Relaxed structures: Hf3Se4Te2

In Hf3Se4Te2, a fraction x of the Hf atoms was replaced by Sn. Every composition used one cell of 9 atoms with 3 of these sites, and the atoms and the lattice relaxed.

Hf3Se4Te2 (C2/m), relaxed in rVV10 (our DFT code):
{"group": "C2/m", "cell": {"a": 14.731, "b": 3.871, "c": 9.19, "beta": 106.19}, "sites": [["Hf", "2a", 0, 0, 0], ["Hf", "4i", 0.1632, 0.5, 0.3233], ["Se", "4i", 0.0255, 0.5, 0.8083], ["Se", "4i", 0.1888, 0, 0.1337], ["Te", "4i", 0.1327, 0, 0.5431]]}

Hf3Se4Te2 (C2/m), relaxed in optPBE-vdW (VASP):
{"group": "C2/m", "cell": {"a": 15.009, "b": 3.861, "c": 9.3, "beta": 107.71}, "sites": [["Hf", "2a", 0, 0, 0], ["Hf", "4i", 0.1628, 0.5, 0.3241], ["Se", "4i", 0.0234, 0.5, 0.8111], ["Se", "4i", 0.1862, 0, 0.1373], ["Te", "4i", 0.135, 0, 0.5409]]}

Hf3Se4Te2 (C2/m), relaxed in optB88-vdW (CP2K):
{"group": "C2/m", "cell": {"a": 14.869, "b": 3.85, "c": 9.216, "beta": 107.06}, "sites": [["Hf", "2a", 0, 0, 0], ["Hf", "4i", 0.1634, 0.5, 0.3229], ["Se", "4i", 0.0235, 0.5, 0.8096], ["Se", "4i", 0.1871, 0, 0.1347], ["Te", "4i", 0.1343, 0, 0.5414]]}

Hf2SnSe4Te2 (C2/m), relaxed in rVV10 (our DFT code) (doubtful):
{"group": "C2/m", "cell": {"a": 14.624, "b": 3.86, "c": 9.373, "beta": 103.35}, "sites": [["Hf", "4i", 0.1681, 0.5, 0.3206], ["Se", "4i", 0.0203, 0.5, 0.7943], ["Se", "4i", 0.1991, 0, 0.142], ["Sn", "2a", 0, 0, 0], ["Te", "4i", 0.1309, 0, 0.5399]]}

Hf2SnSe4Te2 (C2/m), relaxed in optPBE-vdW (VASP):
{"group": "C2/m", "cell": {"a": 15.249, "b": 3.848, "c": 9.409, "beta": 106.35}, "sites": [["Hf", "4i", 0.1688, 0.5, 0.3241], ["Se", "4i", 0.0157, 0.5, 0.7978], ["Se", "4i", 0.1924, 0, 0.143], ["Sn", "2a", 0, 0, 0], ["Te", "4i", 0.1346, 0, 0.5396]]}

Hf2SnSe4Te2 (C2/m), relaxed in HSE06+D3(BJ) (our DFT code):
{"group": "C2/m", "cell": {"a": 14.398, "b": 3.807, "c": 8.83, "beta": 104.35}, "sites": [["Hf", "4i", 0.1696, 0.5, 0.3248], ["Se", "4i", 0.0224, 0.5, 0.7998], ["Se", "4i", 0.1934, 0, 0.1308], ["Sn", "2a", 0, 0, 0], ["Te", "4i", 0.1296, 0, 0.5444]]}

Hf2SnSe4Te2 (C2/m), relaxed in optB88-vdW (CP2K):
{"group": "C2/m", "cell": {"a": 14.861, "b": 3.857, "c": 9.385, "beta": 104.67}, "sites": [["Hf", "4i", 0.1683, 0.5, 0.321], ["Se", "4i", 0.0178, 0.5, 0.7948], ["Se", "4i", 0.1972, 0, 0.144], ["Sn", "2a", 0, 0, 0], ["Te", "4i", 0.133, 0, 0.538]]}

HfSn2Se4Te2 (C2/m), relaxed in HSE06+D3(BJ) (our DFT code) (doubtful: it relaxed to a cell whose proportions differ from the given one's by over 8%):
{"group": "C2/m", "cell": {"a": 13.541, "b": 3.797, "c": 9.377, "beta": 103.02}, "sites": [["Hf", "2a", 0, 0, 0], ["Se", "4i", 0.0359, 0.5, 0.818], ["Se", "4i", 0.1968, 0, 0.1292], ["Sn", "4i", 0.1626, 0.5, 0.3169], ["Te", "4i", 0.1205, 0, 0.534]]}

Sn3Se4Te2 (C2/m), relaxed in optPBE-vdW (VASP):
{"group": "C2/m", "cell": {"a": 13.743, "b": 3.934, "c": 10.25, "beta": 102.91}, "sites": [["Se", "4i", 0.0378, 0.5, 0.8254], ["Se", "4i", 0.1994, 0, 0.128], ["Sn", "2a", 0, 0, 0], ["Sn", "4i", 0.161, 0.5, 0.3017], ["Te", "4i", 0.1068, 0, 0.5263]]}

Sn3Se4Te2 (C2/m), relaxed in optB88-vdW (CP2K):
{"group": "C2/m", "cell": {"a": 13.576, "b": 3.974, "c": 10.185, "beta": 100.91}, "sites": [["Se", "4i", 0.0386, 0.5, 0.8214], ["Se", "4i", 0.2014, 0, 0.1228], ["Sn", "2a", 0, 0, 0], ["Sn", "4i", 0.162, 0.5, 0.2987], ["Te", "4i", 0.1086, 0, 0.5289]]}
